Relaxed structures: IrCo4Al7

Biaxial strain was applied to IrCo4Al7 in the (001) plane. Positive strain is tensile. Indices refer to the conventional cell of the ordered crystal (Pmmm). On the tetragonal axes of the simpler crystal in which Al and Ir aren't told apart, (001) is of the type {100}. The atoms and the rest of the lattice relaxed, so that the only stress is the imposed one.

IrCo4Al7 (Pmmm), unstable to distortion according to a learned potential, relaxed in PBE (VASP):
{"group": "Pmmm", "cell": {"a": 4.169, "b": 5.289, "c": 8.13}, "sites": [["Al", "1b", 0.5, 0, 0], ["Al", "1d", 0.5, 0, 0.5], ["Al", "1h", 0.5, 0.5, 0.5], ["Al", "2q", 0, 0, 0.2532], ["Al", "2r", 0, 0.5, 0.2425], ["Co", "2m", 0, 0.2409, 0], ["Co", "2n", 0, 0.2528, 0.5], ["Ir", "1f", 0.5, 0.5, 0]]}

IrCo4Al7 (Pmmm), -1% biaxial strain in the (001) plane, relaxed in PBE (VASP):
{"group": "Pmmm", "cell": {"a": 4.127, "b": 5.236, "c": 8.162}, "sites": [["Al", "1b", 0.5, 0, 0], ["Al", "1d", 0.5, 0, 0.5], ["Al", "1h", 0.5, 0.5, 0.5], ["Al", "2q", 0, 0, 0.2533], ["Al", "2r", 0, 0.5, 0.2428], ["Co", "2m", 0, 0.2408, 0], ["Co", "2n", 0, 0.2528, 0.5], ["Ir", "1f", 0.5, 0.5, 0]]}

IrCo4Al7 (Pmmm), -0.5% biaxial strain in the (001) plane, relaxed in PBE (VASP):
{"group": "Pmmm", "cell": {"a": 4.148, "b": 5.262, "c": 8.146}, "sites": [["Al", "1b", 0.5, 0, 0], ["Al", "1d", 0.5, 0, 0.5], ["Al", "1h", 0.5, 0.5, 0.5], ["Al", "2q", 0, 0, 0.2533], ["Al", "2r", 0, 0.5, 0.2426], ["Co", "2m", 0, 0.2409, 0], ["Co", "2n", 0, 0.2528, 0.5], ["Ir", "1f", 0.5, 0.5, 0]]}

IrCo4Al7 (Pmmm), +0.5% biaxial strain in the (001) plane, relaxed in PBE (VASP):
{"group": "Pmmm", "cell": {"a": 4.19, "b": 5.315, "c": 8.114}, "sites": [["Al", "1b", 0.5, 0, 0], ["Al", "1d", 0.5, 0, 0.5], ["Al", "1h", 0.5, 0.5, 0.5], ["Al", "2q", 0, 0, 0.2531], ["Al", "2r", 0, 0.5, 0.2423], ["Co", "2m", 0, 0.2409, 0], ["Co", "2n", 0, 0.2529, 0.5], ["Ir", "1f", 0.5, 0.5, 0]]}

IrCo4Al7 (Pmmm), +1% biaxial strain in the (001) plane, relaxed in PBE (VASP):
{"group": "Pmmm", "cell": {"a": 4.21, "b": 5.341, "c": 8.098}, "sites": [["Al", "1b", 0.5, 0, 0], ["Al", "1d", 0.5, 0, 0.5], ["Al", "1h", 0.5, 0.5, 0.5], ["Al", "2q", 0, 0, 0.2531], ["Al", "2r", 0, 0.5, 0.2422], ["Co", "2m", 0, 0.2409, 0], ["Co", "2n", 0, 0.2529, 0.5], ["Ir", "1f", 0.5, 0.5, 0]]}

IrCo4Al7 (Pmmm), +1% biaxial strain in the (001) plane, other dimensions held, relaxed in PBE (VASP):
{"group": "Pmmm", "cell": {"a": 4.21, "b": 5.341, "c": 8.13}, "sites": [["Al", "1b", 0.5, 0, 0], ["Al", "1d", 0.5, 0, 0.5], ["Al", "1h", 0.5, 0.5, 0.5], ["Al", "2q", 0, 0, 0.2531], ["Al", "2r", 0, 0.5, 0.2421], ["Co", "2m", 0, 0.241, 0], ["Co", "2n", 0, 0.2529, 0.5], ["Ir", "1f", 0.5, 0.5, 0]]}
